Relaxed structures: CdO

In CdO, a fraction x of the Cd atoms was replaced by Co. Every composition used one cell of 8 atoms with 4 of these sites, and the atoms and the lattice relaxed.

CdO (Fm-3m), relaxed in PBEsol (VASP):
{"group": "Fm-3m", "cell": {"a": 4.707}, "sites": [["Cd", "4a", 0, 0, 0], ["O", "4b", 0, 0, 0.5]]}

CdCoO2 (P4/mmm), spin-polarized, relaxed in PBEsol (VASP):
{"group": "P4/mmm", "cell": {"a": 3.148, "c": 4.576}, "sites": [["Cd", "1d", 0.5, 0.5, 0.5], ["Co", "1a", 0, 0, 0], ["O", "1b", 0, 0, 0.5], ["O", "1c", 0.5, 0.5, 0]]}

CoO (Fm-3m), spin-polarized, relaxed in PBEsol (VASP):
{"group": "Fm-3m", "cell": {"a": 4.159}, "sites": [["Co", "4a", 0, 0, 0], ["O", "4b", 0, 0, 0.5]]}
